Monoclinic Hg7SeSTe5 from first principles

This crystal was derived from Hg7S2Te5 (Cm; itself made from HgTe by substitution) by replacing 50% of the S by Se in an ordered pattern.

How was it computed?
r2SCAN: meta-GGA DFT (VASP), gave the structure
LDA: plane-wave DFT (VASP), relaxed for itself
MACE-MPA-0+D3(BJ): machine-learned potential, relaxed for itself

Computing times, on virtual CPUs of a shared server
Method | k-points | One run
r2SCAN (VASP) | 6×6×3 | not given
r2SCAN (GPAW) | 6×6×3 | 54 min on 8 CPUs
LDA (VASP) | 6×6×3 | not given
SCAN (VASP) | 6×6×3 | not given
HSE03 (VASP) | 3×3×2 | not given
MACE-MPA-0+D3(BJ) | n/a | under 1 s on 1 CPU
One run is the wall time to compute the 14-atom cell from scratch, at fixed geometry with those k-points, plus any analysis of its bands, orbitals and charges, which differs between methods.

The formation energy's elemental references include the S8 molecule.

Where are the atoms?
data_Hg7SeSTe5
_symmetry_space_group_name_H-M 'Cm'
_symmetry_Int_Tables_number 8
_cell_length_a 19.694
_cell_length_b 4.56
_cell_length_c 11.137
_cell_angle_alpha 90
_cell_angle_beta 111.71
_cell_angle_gamma 90
loop_
_atom_site_label
_atom_site_fract_x
_atom_site_fract_y
_atom_site_fract_z
Se1 0.7143 0 0.3845
S1 0.285 0 0.117
Te1 0.4203 0 0.53
Te2 0.5794 0 0.9607
Te3 0.8558 0 0.8336
Te4 0.9993 0 0.2487
Te5 0.1473 0 0.6751
Hg1 0.0054 0 0.9989
Hg2 0.1487 0 0.4209
Hg3 0.2852 0 0.8864
Hg4 0.4206 0 0.2743
Hg5 0.5675 0 0.6963
Hg6 0.7237 0 0.148
Hg7 0.8475 0 0.5757

What does the calculation predict?
Property | r2SCAN | LDA | MACE-MPA-0+D3(BJ)
Formation energy (eV/atom) | −0.188 | −0.151 | −0.115
Volume per atom (Å³) | 33.18 | 31.38 | 33.11
Bulk modulus (GPa) | n/a | n/a | 39

It has no band gap in r2SCAN. In GPAW, r2SCAN gives a formation energy of −0.228 eV/atom.

What is known of its stability?
At 0 K, MACE-MPA-0+D3(BJ) finds no imaginary vibration in a supercell of 28 atoms.